Orthorhombic Mn3CoPtNi7 from first principles

This crystal was modelled from Fe3CoPtNi7 (Pmm2; itself made from Ni3Fe by substitution) by replacing Fe by Mn.

Method
We optimised the atoms and lattice with plane-wave r2SCAN, keeping the symmetry. We then ran the hybrid HSE06 on the result. For comparison we relaxed it with PBEsol.

Computing times, on virtual CPUs of a shared AMD EPYC server
Method | k-points | One run
r2SCAN | 10×9×3 | 3.1 min on 2 CPUs
PBEsol | 10×9×3 | 3.4 min on 1 CPU
r2SCAN (second run) | 10×9×3 | 1.7 min on 2 CPUs
HSE06 | 10×9×3 | 2.5 min on 16 CPUs
PBEsol+DMFT (w2dynamics) | 10×10×4 | not given
One run is the wall time to compute the 12-atom cell from scratch, at fixed geometry with those k-points, plus any analysis of its bands, orbitals and charges, which differs between methods. DMFT's k-points and times are for primitive cells, which can have fewer atoms, and one run covers its bands and all the iterations of its loop.

r2SCAN tends to overstate a metal's moments. The formation energy's elemental references include antiferromagnetic fcc Mn. HSE06 tends to make a metal's bands too wide and its moments too large, so a GGA is often nearer to measurement. The density of states is a broadened average over interpolated bands, and can be 20% or more from the value at the Fermi level itself. The spins were started parallel, and another order may lie lower.

Structure
{"space_group": "Pmm2 (No. 25)", "abc_angstrom": [3.584, 3.635, 10.807], "angles": [90, 90, 90], "sites": [["Mn", "1a", 0, 0, 0.9909], ["Mn", "1a", 0, 0, 0.6712], ["Mn", "1a", 0, 0, 0.3379], ["Co", "1b", 0, 0.5, 0.1571], ["Ni", "1d", 0.5, 0.5, 0.9946], ["Ni", "1b", 0, 0.5, 0.8321], ["Ni", "1c", 0.5, 0, 0.8317], ["Ni", "1d", 0.5, 0.5, 0.671], ["Ni", "1b", 0, 0.5, 0.5106], ["Ni", "1c", 0.5, 0, 0.51], ["Ni", "1c", 0.5, 0, 0.1581], ["Pt", "1d", 0.5, 0.5, 0.3347]]}

Properties
Method | Formation energy (eV/atom) | Spin moment per atom (μB) | Volume per atom (Å³) | Density of states within 0.4 eV of E_F (states/eV per atom)
r2SCAN | −0.233 | 1.48 | 11.73 | 0.59
HSE06 | n/a | 1.55 | n/a | 0.36
PBEsol | −0.092 | 1.17 | 11.18 | 1.20

It has no band gap in r2SCAN. It has none in HSE06 either. Dynamical mean-field theory (PBEsol+DMFT in w2dynamics; U = 7.3 eV and J = 0.88 eV on Co d; U = 6 eV and J = 0.76 eV on Mn d; U = 8.5 eV and J = 0.93 eV on Ni d) describes the paramagnet at 600 K. Such results depend on U and J. The paramagnet is a metal whose carriers scatter off the localised d electrons of Mn, so no mass enhancement is given. It has unscreened d moments of up to 3.6 μB.

Stability
At 0 K, the machine-learned potential PET-OMat-S finds no imaginary vibration in a supercell of 48 atoms.